Relaxed structures: Ba2IrO4

Biaxial strain was applied to Ba2IrO4 in the (001) plane. Positive strain is tensile. Indices refer to the conventional cell of the ordered crystal (I4/mmm). The atoms and the rest of the lattice relaxed, so that the only stress is the imposed one.

Ba2IrO4 (I4/mmm), relaxed in rev-vdW-DF2 (CP2K):
{"group": "I4/mmm", "cell": {"a": 4.035, "c": 13.498}, "sites": [["Ba", "4e", 0, 0, 0.3548], ["Ir", "2a", 0, 0, 0], ["O", "4c", 0, 0.5, 0], ["O", "4e", 0, 0, 0.1538]]}

Ba2IrO4 (I4/mmm), -2% biaxial strain in the (001) plane, relaxed in r2SCAN (VASP):
{"group": "I4/mmm", "cell": {"a": 3.942, "c": 13.519}, "sites": [["Ba", "4e", 0, 0, 0.3544], ["Ir", "2a", 0, 0, 0], ["O", "4c", 0, 0.5, 0], ["O", "4e", 0, 0, 0.1542]]}

Ba2IrO4 (I4/mmm), -2% biaxial strain in the (001) plane, relaxed in PBEsol (VASP):
{"group": "I4/mmm", "cell": {"a": 3.913, "c": 13.348}, "sites": [["Ba", "4e", 0, 0, 0.3541], ["Ir", "2a", 0, 0, 0], ["O", "4c", 0, 0.5, 0], ["O", "4e", 0, 0, 0.1551]]}

Ba2IrO4 (I4/mmm), -2% biaxial strain in the (001) plane, relaxed in rev-vdW-DF2 (CP2K):
{"group": "I4/mmm", "cell": {"a": 3.954, "c": 13.655}, "sites": [["Ba", "4e", 0, 0, 0.3542], ["Ir", "2a", 0, 0, 0], ["O", "4c", 0, 0.5, 0], ["O", "4e", 0, 0, 0.1531]]}

Ba2IrO4 (I4/mmm), -1% biaxial strain in the (001) plane, relaxed in r2SCAN (VASP):
{"group": "I4/mmm", "cell": {"a": 3.982, "c": 13.435}, "sites": [["Ba", "4e", 0, 0, 0.3546], ["Ir", "2a", 0, 0, 0], ["O", "4c", 0, 0.5, 0], ["O", "4e", 0, 0, 0.1547]]}

Ba2IrO4 (I4/mmm), -1% biaxial strain in the (001) plane, relaxed in PBEsol (VASP):
{"group": "I4/mmm", "cell": {"a": 3.953, "c": 13.267}, "sites": [["Ba", "4e", 0, 0, 0.3543], ["Ir", "2a", 0, 0, 0], ["O", "4c", 0, 0.5, 0], ["O", "4e", 0, 0, 0.1555]]}

Ba2IrO4 (I4/mmm), -1% biaxial strain in the (001) plane, relaxed in rev-vdW-DF2 (CP2K):
{"group": "I4/mmm", "cell": {"a": 3.994, "c": 13.576}, "sites": [["Ba", "4e", 0, 0, 0.3545], ["Ir", "2a", 0, 0, 0], ["O", "4c", 0, 0.5, 0], ["O", "4e", 0, 0, 0.1535]]}

Ba2IrO4 (I4/mmm), +1% biaxial strain in the (001) plane, relaxed in r2SCAN (VASP):
{"group": "I4/mmm", "cell": {"a": 4.063, "c": 13.271}, "sites": [["Ba", "4e", 0, 0, 0.3552], ["Ir", "2a", 0, 0, 0], ["O", "4c", 0, 0.5, 0], ["O", "4e", 0, 0, 0.1555]]}

Ba2IrO4 (I4/mmm), +1% biaxial strain in the (001) plane, relaxed in PBEsol (VASP):
{"group": "I4/mmm", "cell": {"a": 4.033, "c": 13.107}, "sites": [["Ba", "4e", 0, 0, 0.355], ["Ir", "2a", 0, 0, 0], ["O", "4c", 0, 0.5, 0], ["O", "4e", 0, 0, 0.1563]]}

Ba2IrO4 (I4/mmm), +1% biaxial strain in the (001) plane, relaxed in rev-vdW-DF2 (CP2K):
{"group": "I4/mmm", "cell": {"a": 4.075, "c": 13.419}, "sites": [["Ba", "4e", 0, 0, 0.3552], ["Ir", "2a", 0, 0, 0], ["O", "4c", 0, 0.5, 0], ["O", "4e", 0, 0, 0.1541]]}

Ba2IrO4 (I4/mmm), +2% biaxial strain in the (001) plane, relaxed in r2SCAN (VASP):
{"group": "I4/mmm", "cell": {"a": 4.103, "c": 13.193}, "sites": [["Ba", "4e", 0, 0, 0.3556], ["Ir", "2a", 0, 0, 0], ["O", "4c", 0, 0.5, 0], ["O", "4e", 0, 0, 0.1558]]}

Ba2IrO4 (I4/mmm), +2% biaxial strain in the (001) plane, relaxed in PBEsol (VASP):
{"group": "I4/mmm", "cell": {"a": 4.073, "c": 13.03}, "sites": [["Ba", "4e", 0, 0, 0.3554], ["Ir", "2a", 0, 0, 0], ["O", "4c", 0, 0.5, 0], ["O", "4e", 0, 0, 0.1566]]}

Ba2IrO4 (I4/mmm), +2% biaxial strain in the (001) plane, relaxed in rev-vdW-DF2 (CP2K):
{"group": "I4/mmm", "cell": {"a": 4.115, "c": 13.346}, "sites": [["Ba", "4e", 0, 0, 0.3556], ["Ir", "2a", 0, 0, 0], ["O", "4c", 0, 0.5, 0], ["O", "4e", 0, 0, 0.1542]]}

Ba2IrO4 (I4/mmm), +2% biaxial strain in the (001) plane, other dimensions held, relaxed in r2SCAN (VASP):
{"group": "I4/mmm", "cell": {"a": 4.103, "c": 13.352}, "sites": [["Ba", "4e", 0, 0, 0.356], ["Ir", "2a", 0, 0, 0], ["O", "4c", 0, 0.5, 0], ["O", "4e", 0, 0, 0.1547]]}

Ba2IrO4 (I4/mmm), +2% biaxial strain in the (001) plane, other dimensions held, relaxed in PBEsol (VASP):
{"group": "I4/mmm", "cell": {"a": 4.073, "c": 13.186}, "sites": [["Ba", "4e", 0, 0, 0.3557], ["Ir", "2a", 0, 0, 0], ["O", "4c", 0, 0.5, 0], ["O", "4e", 0, 0, 0.1556]]}

Ba2IrO4 (I4/mmm), +2% biaxial strain in the (001) plane, other dimensions held, relaxed in rev-vdW-DF2 (CP2K):
{"group": "I4/mmm", "cell": {"a": 4.115, "c": 13.498}, "sites": [["Ba", "4e", 0, 0, 0.3559], ["Ir", "2a", 0, 0, 0], ["O", "4c", 0, 0.5, 0], ["O", "4e", 0, 0, 0.1532]]}
